Relaxed structures: ScIn2AlN4

In ScIn2AlN4, a fraction x of the In atoms was replaced by Ga. Every composition used one cell of 8 atoms with 2 of these sites, and the atoms and the lattice relaxed.

ScIn2AlN4 (Pm), relaxed in PBEsol (VASP):
{"group": "Pm", "cell": {"a": 5.461, "b": 3.406, "c": 5.929, "beta": 90.12}, "sites": [["Al", "1a", 0.4978, 0, 0.3341], ["In", "1a", 0.9999, 0, 0.6532], ["In", "1b", 0.5023, 0.5, 0.8392], ["N", "1a", 0.1507, 0, 0.3211], ["N", "1a", 0.6054, 0, 0.6392], ["N", "1b", 0.1068, 0.5, 0.842], ["N", "1b", 0.6119, 0.5, 0.1971], ["Sc", "1b", 0.0052, 0.5, 0.1741]]}

ScIn2AlN4 (Pm), relaxed in rSCAN (VASP):
{"group": "Pm", "cell": {"a": 5.466, "b": 3.41, "c": 5.943, "beta": 90.07}, "sites": [["Al", "1a", 0.4973, 0, 0.3344], ["In", "1a", 0.9998, 0, 0.654], ["In", "1b", 0.5025, 0.5, 0.8382], ["N", "1a", 0.152, 0, 0.3227], ["N", "1a", 0.6052, 0, 0.6377], ["N", "1b", 0.1069, 0.5, 0.8418], ["N", "1b", 0.6102, 0.5, 0.1968], ["Sc", "1b", 0.0061, 0.5, 0.1745]]}

ScIn2AlN4 (Pm), relaxed in LDA (CP2K):
{"group": "Pm", "cell": {"a": 5.432, "b": 3.381, "c": 5.883, "beta": 90.15}, "sites": [["Al", "1a", 0.4978, 0, 0.3341], ["In", "1a", 0.999, 0, 0.6522], ["In", "1b", 0.502, 0.5, 0.8403], ["N", "1a", 0.1518, 0, 0.3197], ["N", "1a", 0.6048, 0, 0.639], ["N", "1b", 0.1066, 0.5, 0.8425], ["N", "1b", 0.613, 0.5, 0.1981], ["Sc", "1b", 0.005, 0.5, 0.1742]]}

ScInGaAlN4 (Pm), relaxed in PBEsol (VASP):
{"group": "Pm", "cell": {"a": 5.42, "b": 3.319, "c": 5.707, "beta": 90.24}, "sites": [["Al", "1a", 0.4953, 0, 0.3306], ["Ga", "1b", 0.4965, 0.5, 0.8356], ["In", "1a", 0.9953, 0, 0.6631], ["N", "1a", 0.1484, 0, 0.3241], ["N", "1a", 0.596, 0, 0.6602], ["N", "1b", 0.1409, 0.5, 0.841], ["N", "1b", 0.6051, 0.5, 0.1754], ["Sc", "1b", 0.0025, 0.5, 0.1698]]}

ScInGaAlN4 (Pm), relaxed in rSCAN (VASP):
{"group": "Pm", "cell": {"a": 5.423, "b": 3.323, "c": 5.722, "beta": 90.14}, "sites": [["Al", "1a", 0.495, 0, 0.3309], ["Ga", "1b", 0.4954, 0.5, 0.8353], ["In", "1a", 0.9955, 0, 0.6634], ["N", "1a", 0.1499, 0, 0.3252], ["N", "1a", 0.5958, 0, 0.659], ["N", "1b", 0.1402, 0.5, 0.8404], ["N", "1b", 0.6041, 0.5, 0.1759], ["Sc", "1b", 0.004, 0.5, 0.1699]]}

ScInGaAlN4 (Pm), relaxed in LDA (CP2K):
{"group": "Pm", "cell": {"a": 5.393, "b": 3.296, "c": 5.66, "beta": 90.26}, "sites": [["Al", "1a", 0.4952, 0, 0.3304], ["Ga", "1b", 0.4967, 0.5, 0.8361], ["In", "1a", 0.9941, 0, 0.6626], ["N", "1a", 0.1495, 0, 0.3229], ["N", "1a", 0.5956, 0, 0.6597], ["N", "1b", 0.1407, 0.5, 0.8419], ["N", "1b", 0.606, 0.5, 0.1762], ["Sc", "1b", 0.0022, 0.5, 0.1703]]}

ScGa2AlN4 (Pm), relaxed in PBEsol (VASP):
{"group": "Pm", "cell": {"a": 5.191, "b": 3.238, "c": 5.628, "beta": 90.44}, "sites": [["Al", "1a", 0.497, 0, 0.3375], ["Ga", "1a", 0.0006, 0, 0.6644], ["Ga", "1b", 0.4998, 0.5, 0.8288], ["N", "1a", 0.1352, 0, 0.3483], ["N", "1a", 0.6218, 0, 0.661], ["N", "1b", 0.1243, 0.5, 0.8186], ["N", "1b", 0.5961, 0.5, 0.1735], ["Sc", "1b", 0.0053, 0.5, 0.1679]]}

ScGa2AlN4 (Pm), relaxed in rSCAN (VASP):
{"group": "Pm", "cell": {"a": 5.198, "b": 3.239, "c": 5.631, "beta": 90.39}, "sites": [["Al", "1a", 0.4963, 0, 0.3377], ["Ga", "1a", 0.0006, 0, 0.6641], ["Ga", "1b", 0.4999, 0.5, 0.8291], ["N", "1a", 0.137, 0, 0.3487], ["N", "1a", 0.6217, 0, 0.6598], ["N", "1b", 0.1244, 0.5, 0.8181], ["N", "1b", 0.5947, 0.5, 0.1745], ["Sc", "1b", 0.0054, 0.5, 0.1682]]}

ScGa2AlN4 (Pm), relaxed in LDA (CP2K):
{"group": "Pm", "cell": {"a": 5.162, "b": 3.215, "c": 5.585, "beta": 90.45}, "sites": [["Al", "1a", 0.4968, 0, 0.337], ["Ga", "1a", 0.9999, 0, 0.6642], ["Ga", "1b", 0.4998, 0.5, 0.8291], ["N", "1a", 0.1363, 0, 0.3473], ["N", "1a", 0.6211, 0, 0.66], ["N", "1b", 0.124, 0.5, 0.8196], ["N", "1b", 0.597, 0.5, 0.1745], ["Sc", "1b", 0.0051, 0.5, 0.1683]]}
